Sr2Ir2Al7Cd (P2/m)

This crystal was derived from BaIrIn4 (Pmma) by replacing 87.5% of the In by Al in an ordered pattern, then replacing In by Cd, then replacing Ba by Sr.

Method
We optimised the atoms and lattice with plane-wave r2SCAN in our DFT code, keeping the symmetry. For comparison we relaxed it with the hybrid HSE06 (our DFT code), PBEsol (our DFT code) and the machine-learned potential PET-MAD-S 1.6.

Computing times, on virtual CPUs of a shared Intel Xeon server
Method | k-points | One run
r2SCAN (our DFT code) | 4×7×4 | 2.7 min on 1 CPU
r2SCAN (VASP) | 4×7×4 | not given
PBEsol (our DFT code) | 4×7×4 | 1.9 min on 1 CPU
MS-B86bl (VASP) | 4×7×4 | not given
HSE06 (our DFT code) | 4×7×4 | 1.8 min on 4 CPUs
PET-MAD-S 1.6 | n/a | under 1 s on 1 CPU
One run is the wall time to compute the 12-atom cell from scratch, at fixed geometry with those k-points, plus any analysis of its bands, orbitals and charges, which differs between methods.

HSE06 tends to make a metal's bands too wide and its moments too large, so a GGA is often nearer to measurement. The density of states is a broadened average over interpolated bands, and can be 20% or more from the value at the Fermi level itself.

Structure
Monoclinic, P2/m (No. 10), with a = 7.386 Å, b = 4.111 Å, c = 8.162 Å, β = 94.2°
Al 1a (0, 0, 0), 2n (0.027, 1/2, 0.768), 2n (0.287, 1/2, 0.067), 2n (0.311, 1/2, 0.413)
Cd 1c (0, 0, 1/2)
Sr 2m (0.622, 0, 0.245)
Ir 2m (0.198, 0, 0.243)

Stability
At 0 K, PBEsol finds no imaginary vibration at the zone centre.

Properties
Property | r2SCAN | HSE06 | PBEsol | PET-MAD-S 1.6
Formation energy (eV/atom) | −0.523 | −0.549 | −0.464 | −0.526
Volume per atom (Å³) | 20.60 | 20.49 | 20.06 | 20.61
Bulk modulus (GPa) | n/a | n/a | 73 | 67
Density of states within 0.4 eV of E_F (states/eV per atom) | 0.34 | 0.30 | 0.39 | n/a
Shear modulus (GPa) | n/a | n/a | 42 | 44
Debye temperature from elasticity (K) | n/a | n/a | 325 | 333
Highest phonon at Γ (cm⁻¹) | n/a | n/a | 467 | 462

It has no band gap in r2SCAN. It has none in HSE06 either.